Relaxed structures from a DFT study of interstitial C in InSe (R3m)

They can include metastable forms and reference structures, such as a clean host or a free molecule. Learned potentials proposed many of the starting structures, and made any amorphous part.

A periodic cell (CIn24Se24, charge +3, net moment 1 μB), relaxed in DD-RSH-CAM:
49
Lattice="-8.0384 2.3205 -8.4174 -2.0096 -8.1217 -8.4174 -10.048 1.1602 8.4174" pbc="T T T"
In -10.03 -5.797 -14.054
Se -10.008 -3.503 -12.749
Se -6.03 -5.793 -9.777
Se -8.027 -2.333 -9.765
Se -10.11 -5.84 -9.723
Se -12.079 -2.348 -9.674
In -8.073 -4.669 -8.594
In -10.035 -1.169 -8.582
In -12.065 -4.657 -8.404
In -16.086 -4.639 -8.439
In -14.06 -1.167 -8.383
In -8.257 -4.778 -5.794
In -3.822 -4.774 -5.805
In -10.265 -1.054 -5.785
In -6.032 -0.913 -5.804
In -12.078 2.107 -5.781
In -16.074 -4.619 -5.638
In -12.076 -4.633 -5.593
In -18.057 -1.17 -5.636
In -14.059 -1.152 -5.577
Se -14.1 -5.865 -4.37
Se -10.058 1.161 -4.372
Se -10.089 -5.828 -4.306
Se -4.42 -2.553 -4.288
Se -7.672 -2.539 -4.266
Se -16.057 -2.318 -4.343
Se -12.003 -2.318 -4.316
Se -14.033 1.212 -4.313
Se -6.023 1.206 -4.32
Se -6.032 -5.386 -4.245
C -6.046 -3.498 -4.108
Se -14.089 -1.17 -1.37
Se -12.018 -4.663 -1.33
Se -9.987 -1.197 -1.33
Se -6.06 -1.183 -1.257
Se -1.983 -1.144 -1.318
Se -16.074 2.37 -1.344
Se -12.057 2.377 -1.315
Se -8.022 -4.631 -1.238
In -12.042 -0.004 -0.261
In -14.041 -3.498 -0.18
In -16.076 0.045 -0.179
In -4.025 0.01 -0.167
In -12.038 -6.955 -0.029
In -10.048 -3.488 -0.018
In -8.053 -0.006 0.013
In -11.75 0.169 2.535
In -8.044 -0.024 2.829
Se -10.112 -1.166 4.059
